Relaxed structures: HfWTi2O8

In HfWTi2O8, one Ti atom in 4 (site 2 of 2) was replaced by Sc, Mo or Bi. All runs used one cell of 24 atoms, in which the atoms and the lattice relaxed.

HfWTi2O8 (Cmm2), spin-polarized, relaxed in PBE:
{"group": "Cmm2", "cell": {"a": 6.658, "b": 6.771, "c": 6.113}, "sites": [["Hf", "2b", 0, 0.5, 0.5022], ["O", "4d", 0.2, 0.5, 0.7606], ["O", "4d", 0.2029, 0.5, 0.239], ["O", "4e", 0, 0.1875, 0.4934], ["O", "4e", 0, 0.2026, 0.0091], ["Ti", "2a", 0, 0, 0.7624], ["Ti", "2b", 0, 0.5, 0.9932], ["W", "2a", 0, 0, 0.2378]]}

Sc substituting for Ti (site 2 of 2) in HfWTi2O8 (Cmm2), 1 in 4, spin-polarized, relaxed in PBE:
24
Lattice="0 6.6883 0 -6.7782 0 0 3.3891 -3.3441 6.1769" pbc="T T T"
O -5.4 0 0.046
O -1.378 0 0.046
O -4.742 3.344 0.177
O -2.036 3.344 0.177
W 0 0 1.427
O -3.389 1.356 1.494
O 0 1.979 1.477
W -3.389 3.344 1.508
O 0 4.709 1.477
O -3.389 5.332 1.494
O -1.301 0 2.962
O 1.301 0 2.962
O -4.66 3.344 3.048
O -2.118 3.344 3.048
Hf -3.389 0 3.098
Hf 0 3.344 3.107
Sc 0 0 4.596
O 0 -2.058 4.694
O -3.389 -1.329 4.709
O -3.389 1.329 4.709
O 0 2.058 4.694
Ti -3.389 3.344 4.717
Ti 0 3.344 6.126
Ti -3.389 0 6.153

Mo substituting for Ti (site 2 of 2) in HfWTi2O8 (Cmm2), 1 in 4, spin-polarized, relaxed in PBE:
24
Lattice="0 6.7015 0 -6.8465 0 0 3.4232 -3.3507 6.0445" pbc="T T T"
O -5.474 0 0.064
O -1.372 0 0.064
O -4.934 3.351 0.084
O -1.912 3.351 0.084
W -3.423 3.351 1.321
W 0 0 1.45
O -3.423 1.368 1.442
O -3.423 5.334 1.442
O 0 1.969 1.461
O 0 4.733 1.461
Hf -3.423 0 3.01
O -1.281 0 3.001
O 1.281 0 3.001
O -4.712 3.351 2.968
O -2.134 3.351 2.968
Hf 0 3.351 3.007
Ti -3.423 3.351 4.528
O 0 -2.033 4.624
O -3.423 -1.345 4.582
O -3.423 1.345 4.582
O 0 2.033 4.624
Mo 0 0 4.759
Ti -3.423 0 5.969
Ti 0 3.351 5.994

Bi substituting for Ti (site 2 of 2) in HfWTi2O8 (Cmm2), 1 in 4, spin-polarized, relaxed in PBE:
24
Lattice="-0.0002 6.8073 0.0047 -6.8166 0.0002 -0.0007 3.409 -3.3994 6.2909" pbc="T T T"
O -1.4 -0.002 0.005
O -5.436 6.805 0.007
O -4.83 3.409 0.35
O -2.004 3.409 0.352
W -0.008 0.013 1.368
O -3.416 1.397 1.538
O -0.009 1.99 1.513
O -0.009 4.816 1.522
O -3.416 5.412 1.537
W -3.418 3.395 1.62
O 1.344 -0.001 2.85
O -1.359 -0.001 2.852
Hf -3.416 -0.001 3.129
Hf -0.011 3.403 3.115
O -4.691 3.405 3.161
O -2.145 3.407 3.164
Bi -0.006 -0.009 4.681
O -0.007 -2.205 4.763
O -3.418 -1.328 4.794
O -3.418 1.313 4.792
O -0.008 2.194 4.766
Ti -3.418 3.451 4.806
Ti -0.005 3.386 6.243
Ti -3.418 0.042 6.27
